Tetragonal Mg6AuAg from first principles

Mg6AuAg was built from Mg6AuCu (Pmm2; itself made from Mg3Cu by substitution) by replacing Cu by Ag.

Structure relaxed by PBEsol in the program VASP. Relaxed separately: the machine-learned potential PET-OMat-S.

Computing times, on virtual CPUs of a shared server
Method | k-points | One run
PBEsol (VASP) | 8×4×8 | 80 s on 1 CPU
LAK (VASP) | 8×4×8 | 7.7 min on 1 CPU
PET-OMat-S | n/a | under 1 s on 1 CPU
One run is the wall time to compute the 8-atom cell from scratch, at fixed geometry with those k-points, plus any analysis of its bands, orbitals and charges, which differs between methods.

The density of states is a broadened average over interpolated bands, and can be 20% or more from the value at the Fermi level itself.

Property | PBEsol | PET-OMat-S
Formation energy (eV/atom) | −0.223 | −0.222
Volume per atom (Å³) | 19.13 | 19.82
Bulk modulus (GPa) | n/a | 49
Density of states at E_F (states/eV per atom) | 0.34 | n/a

It has no band gap in PBEsol.

At 0 K, PET-OMat-S finds no imaginary vibration in a supercell of 32 atoms.

The crystal is tetragonal (P4/mmm). Its primitive cell in fractional coordinates:
a, b, c = 4.2, 8.673, 4.2 Å; α, β, γ = 90°, 90°, 90°
Mg 0 0.7447 0.25
Mg 0.5 0.7447 0.75
Mg 0.5 0 0.25
Mg 0 0.2553 0.25
Mg 0.5 0.2553 0.75
Mg 0.5 0.5 0.25
Ag 0 0 0.75
Au 0 0.5 0.75